Monoclinic CuAgO3 from first principles

CuAgO3 was built from Ag2O3 (Fdd2) by making a 1 + 1 superlattice of Ag and Cu (001) planes.

How was it computed?
Structure relaxed by r2SCAN in the program VASP. Also run on that structure: G0W0@r2SCAN (VASP). Relaxed separately: PBEsol (VASP).

Computing times, on virtual CPUs of a shared AMD EPYC server
Method | k-points | One run
r2SCAN (VASP) | 7×7×7 | not given
r2SCAN (GPAW) | 7×7×7 | 26 min on 8 CPUs
PBEsol (VASP) | 7×7×7 | not given
mBJ (VASP) | 7×7×7 | not given
HLE17 (VASP) | 7×7×7 | not given
HSE06 (VASP) | 4×4×4 | not given
G0W0@r2SCAN (VASP) | 5×5×5 | not given
evGW0@r2SCAN (VASP) | 3×3×3 | not given
One run is the wall time to compute the 10-atom cell from scratch, at fixed geometry with those k-points, plus any analysis of its bands, orbitals and charges, which differs between methods.

The G0W0@r2SCAN gap is rough, as its basis and k-mesh aren't fully converged.

Where are the atoms?
The crystal is monoclinic (C2). Its primitive cell in POSCAR format:
CuAgO3
1.0
0 0 -3.5994
3.2411 3.8286 1.7997
4.8952 -3.8305 1.7997
O Cu Ag
6 2 2
Direct
0.1195 0 0
0.7898 0.5 0.5
0.7949 0.9745 0.3489
0.4715 0.0255 0.6511
0.5427 0.5452 0.822
0.1755 0.4548 0.178
0.6704 0.7677 0.5875
0.3152 0.2323 0.4125
0.6726 0.7335 0.0996
0.8395 0.2665 0.9004

What is known of its stability?
At 0 K, the machine-learned potential MACE-MPA-0+D3(BJ) finds no imaginary vibration in a supercell of 80 atoms.

What does the calculation predict?
Property | Method and value
Band gap (eV) | r2SCAN gives 0.39, G0W0@r2SCAN gives 0.96, PBEsol gives 0.17
Formation energy (eV/atom) | r2SCAN gives −0.312, PBEsol gives −0.264
Volume per atom (Å³) | r2SCAN gives 11.21, PBEsol gives 11.10
Harmonic-mean electron mass (m_e) | r2SCAN gives 1.233

In r2SCAN the gap is indirect; the valence edge is mainly O p; the conduction edge is mainly O p, Cu d and Ag d. The self-consistent evGW0@r2SCAN in the program VASP gives a band gap of 1.14 eV. The hybrid HSE06 in the program VASP disagrees on the band gap, giving 1.47 eV.